Tetragonal Sn2GePb from first principles

Sn2GePb was built from Sn2GeSi (I-42d) by replacing Si by Pb.

Method
We optimised the atoms and lattice with plane-wave r2SCAN in VASP, keeping the symmetry. For comparison we relaxed it with the machine-learned potential SevenNet-0 and BEEF-vdW (VASP).

Computing times, on virtual CPUs of a shared AMD EPYC server
Method | k-points | One run
r2SCAN (VASP) | 8×8×8 | not given
r2SCAN (GPAW) | 8×8×8 | 15 min on 8 CPUs
BEEF-vdW (VASP) | 8×8×8 | not given
rSCAN (VASP) | 8×8×8 | not given
HSE06 (VASP) | 5×5×5 | not given
SevenNet-0 | n/a | under 1 s on 1 CPU
One run is the wall time to compute the 8-atom cell from scratch, at fixed geometry with those k-points, plus any analysis of its bands, orbitals and charges, which differs between methods.

BEEF-vdW is a GGA with nonlocal correlation for dispersion forces, fitted with surface chemistry in mind. The density of states is a broadened average over interpolated bands, and can be 20% or more from the value at the Fermi level itself.

Properties
Method | Formation energy (eV/atom) | Volume per atom (Å³) | Bulk modulus (GPa) | Density of states at E_F (states/eV per atom)
r2SCAN | 0.093 | 33.30 | n/a | 0.08
SevenNet-0 | 0.123 | 35.62 | 33 | n/a
BEEF-vdW | 0.115 | 35.91 | n/a | 0.16

It has no band gap in r2SCAN.

Stability
At 0 K, SevenNet-0 finds no imaginary vibration in a supercell of 64 atoms. In r2SCAN it is unstable against its elements.

Structure
The crystal is tetragonal (I-42d). Its primitive cell in POSCAR format:
Sn2GePb
1.0
-3.2281 3.2281 6.3918
3.2281 -3.2281 6.3918
3.2281 3.2281 -6.3918
Pb Ge Sn
2 2 4
Direct
0.25 0.75 0.5
0.5 0.5 0
0.75 0.25 0.5
0 0 0
0.6563 0.625 0.5313
0.375 0.9063 0.0313
0.0937 0.125 0.4687
0.875 0.3437 0.9687